Relaxed structures: Rb3Sb

Films of Rb3Sb with (0001) faces were cut to different thicknesses. Each has the bulk's composition, and bare surfaces. The in-plane lattice was held at the bulk's, and all atoms relaxed.

The (0001) surface of Rb3Sb (P63/mmc), 5.6 Å film, relaxed in PBEsol (Quantum ESPRESSO):
4
Lattice="6.2854 0 0 -3.1427 5.4433 0 0 0 16.74" pbc="T T F"
Rb 3.143 1.814 6.476
Rb 0 0 8.37
Sb 0 3.629 8.37
Rb 3.143 1.814 10.264

The (0001) surface of Rb3Sb (P63/mmc), 11.1 Å film, relaxed in PBEsol (Quantum ESPRESSO):
8
Lattice="6.2854 0 0 -3.1427 5.4433 0 0 0 22.3031" pbc="T T F"
Rb 3.143 1.814 6.523
Sb 0 3.629 8.32
Rb 0 0 8.375
Rb 3.143 1.814 10.281
Rb 0 3.629 12.022
Rb 0 0 13.929
Sb 3.143 1.814 13.983
Rb 0 3.629 15.78

The (0001) surface of Rb3Sb (P63/mmc), 16.7 Å film, relaxed in PBEsol (Quantum ESPRESSO):
12
Lattice="6.2854 0 0 -3.1427 5.4433 0 0 0 27.8663" pbc="T T F"
Rb 3.143 1.814 6.519
Sb 0 3.629 8.329
Rb 0 0 8.381
Rb 3.143 1.814 10.262
Rb 0 3.629 12.052
Rb 0 0 13.933
Sb 3.143 1.814 13.933
Rb 0 3.629 15.814
Rb 3.143 1.814 17.604
Rb 0 0 19.485
Sb 0 3.629 19.538
Rb 3.143 1.814 21.348

The (0001) surface of Rb3Sb (P63/mmc), 22.3 Å film, relaxed in PBEsol (Quantum ESPRESSO):
16
Lattice="6.2854 0 0 -3.1427 5.4433 0 0 0 33.4295" pbc="T T F"
Rb 3.143 1.814 6.528
Sb 0 3.629 8.335
Rb 0 0 8.388
Rb 3.143 1.814 10.271
Rb 0 3.629 12.052
Rb 0 0 13.942
Sb 3.143 1.814 13.943
Rb 0 3.629 15.798
Rb 3.143 1.814 17.632
Rb 0 0 19.487
Sb 0 3.629 19.486
Rb 3.143 1.814 21.377
Rb 0 3.629 23.158
Rb 0 0 25.042
Sb 3.143 1.814 25.094
Rb 0 3.629 26.902
